Relaxed structures from a DFT study of Y on Nb's site in LiNbO3 (R3c)

They can include metastable forms and reference structures, such as a clean host or a free molecule. Learned potentials proposed many of the starting structures, and made any amorphous part.

A periodic cell (Li16Nb15O48Y, charge +3, net moment 1 μB), relaxed in HSE06:
80
Lattice="-5.1376 -8.8986 0 -10.2753 0 0 -5.1376 -2.9662 -9.2559" pbc="T T T"
Li -12.771 -7.402 -9.241
Li -10.301 -2.953 -9.215
Nb -18.044 -10.451 -8.598
Nb -15.325 -6.019 -8.619
Nb -12.967 -10.344 -8.549
Nb -10.285 -5.889 -8.55
O -6.691 -6.189 -7.76
O -14.532 -4.574 -7.778
O -7.091 -2.961 -7.812
O -9.361 -10.372 -7.672
O -17.267 -8.867 -7.662
O -14.355 -7.326 -7.689
O -14.598 -10.566 -7.644
O -9.189 -7.101 -7.593
O -11.891 -6.248 -7.648
O -9.768 -4.359 -7.624
O -11.957 -2.779 -7.618
O -12.169 -8.989 -7.548
Li -7.892 -4.608 -7.284
Li -10.255 -8.677 -7.163
Li -12.706 -4.578 -7.037
Li -15.338 -8.927 -6.928
Y -5.312 -3.093 -6.773
Nb -7.556 -7.582 -6.421
Nb -12.867 -7.428 -6.212
Nb -10.314 -2.902 -6.183
O -7.806 -5.583 -5.545
O -8.72 -8.622 -5.36
O -6.586 -4.791 -5.449
O -16.12 -10.301 -5.314
O -13.858 -8.747 -5.33
O -11.192 -7.719 -5.337
O -16.306 -7.614 -5.348
O -13.466 -5.901 -5.337
O -11.427 -4.219 -5.328
O -8.741 -3.118 -5.251
O -3.722 -3.096 -5.113
Li -10.469 -5.823 -4.563
O -4.897 -2.809 -4.592
Li -7.648 -10.176 -4.456
Li -15.405 -6.001 -4.541
Li -7.981 -1.462 -4.473
Nb -15.419 -8.846 -3.922
Nb -10.179 -8.674 -3.842
Nb -12.787 -4.509 -3.806
Nb -7.767 -4.395 -3.77
O -11.827 -9.119 -3.082
O -9.455 -4.663 -3.087
O -7.044 -2.83 -3.075
O -4.059 -1.161 -3.065
O -6.743 -9.094 -2.993
O -14.823 -7.357 -2.982
O -9.524 -7.227 -3.007
O -11.824 -5.862 -3.015
O -4.206 -4.727 -3.029
O -12.263 -2.948 -2.979
O -9.264 -1.244 -3.01
O -6.779 -5.683 -2.912
Li -5.058 -2.937 -2.446
Li -12.879 -7.43 -2.325
Li -10.323 -2.898 -2.331
Li -7.62 -7.373 -2.231
Nb -7.666 -1.483 -1.623
Nb -2.59 -1.42 -1.562
Nb -10.288 -5.924 -1.536
Nb -5.132 -5.89 -1.542
Li -15.437 -8.877 -0.826
O -13.475 -8.804 -0.768
O -8.426 -8.785 -0.789
O -10.932 -4.369 -0.784
O -8.67 -2.832 -0.827
O -11.269 -7.238 -0.693
O -6.161 -7.217 -0.71
O -13.757 -6.087 -0.706
O -8.643 -6.077 -0.675
O -5.765 -4.373 -0.668
O -3.602 -2.739 -0.698
O -11.208 -1.67 -0.741
O -6.088 -1.655 -0.679
Li -2.566 -4.356 -0.127

A periodic cell (Li16Nb15O48Y, charge +3, net moment 1 μB), relaxed in DD-RSH-CAM:
80
Lattice="-5.1376 -8.8986 0 -10.2753 0 0 -5.1376 -2.9662 -9.2559" pbc="T T T"
Li -15.429 -11.852 -9.231
Nb -18.045 -10.455 -8.605
Nb -15.325 -6.025 -8.622
Nb -10.285 -5.89 -8.552
Nb -12.962 -10.348 -8.547
O -6.679 -6.2 -7.753
O -14.55 -4.576 -7.793
O -7.062 -2.944 -7.814
O -9.359 -10.41 -7.696
O -17.3 -8.868 -7.653
O -14.348 -7.31 -7.691
O -11.877 -6.258 -7.651
O -14.58 -10.58 -7.639
O -12.184 -8.989 -7.551
O -9.187 -7.085 -7.597
O -9.777 -4.362 -7.625
O -11.956 -2.765 -7.619
Li -7.888 -4.609 -7.316
Li -10.253 -8.679 -7.179
Li -12.698 -4.582 -7.048
Li -15.34 -8.933 -6.935
Y -5.304 -3.11 -6.755
Nb -7.557 -7.574 -6.425
Nb -12.868 -7.434 -6.216
Nb -10.31 -2.906 -6.183
O -7.791 -5.563 -5.543
O -8.732 -8.594 -5.356
O -6.58 -4.792 -5.433
O -16.095 -10.307 -5.312
O -13.868 -8.722 -5.325
O -11.208 -7.729 -5.332
O -16.327 -7.637 -5.346
O -13.436 -5.906 -5.339
O -11.434 -4.202 -5.319
O -8.759 -3.129 -5.243
O -3.721 -3.104 -5.104
Li -15.393 -6.018 -4.55
Li -10.499 -5.827 -4.56
O -4.868 -2.794 -4.581
Li -7.647 -10.184 -4.496
Li -7.991 -1.446 -4.468
Nb -15.425 -8.849 -3.915
Nb -10.179 -8.668 -3.842
Nb -12.792 -4.508 -3.806
Nb -7.77 -4.398 -3.769
O -11.813 -9.135 -3.085
O -9.442 -4.671 -3.069
O -7.062 -2.837 -3.075
O -4.048 -1.136 -3.065
O -6.738 -9.108 -2.994
O -14.843 -7.354 -2.993
O -9.553 -7.226 -2.994
O -11.825 -5.836 -3
O -4.204 -4.738 -3.041
O -12.281 -2.959 -2.97
O -9.257 -1.229 -3.012
O -6.785 -5.668 -2.902
Li -5.067 -2.939 -2.45
Li -12.884 -7.428 -2.34
Li -10.323 -2.897 -2.348
Li -7.621 -7.379 -2.235
Nb -7.665 -1.483 -1.625
Nb -2.583 -1.419 -1.565
Nb -10.286 -5.924 -1.531
Nb -5.133 -5.893 -1.549
O -13.459 -8.807 -0.772
O -8.398 -8.787 -0.784
O -10.914 -4.372 -0.774
O -8.673 -2.812 -0.825
Li -15.441 -8.876 -0.732
O -11.273 -7.22 -0.687
O -6.165 -7.201 -0.714
O -13.772 -6.099 -0.71
O -8.659 -6.094 -0.662
O -5.738 -4.376 -0.669
O -3.603 -2.712 -0.691
O -11.216 -1.68 -0.745
O -6.102 -1.669 -0.679
Li -2.566 -4.355 -0.139
Li -7.631 -4.431 -0.002
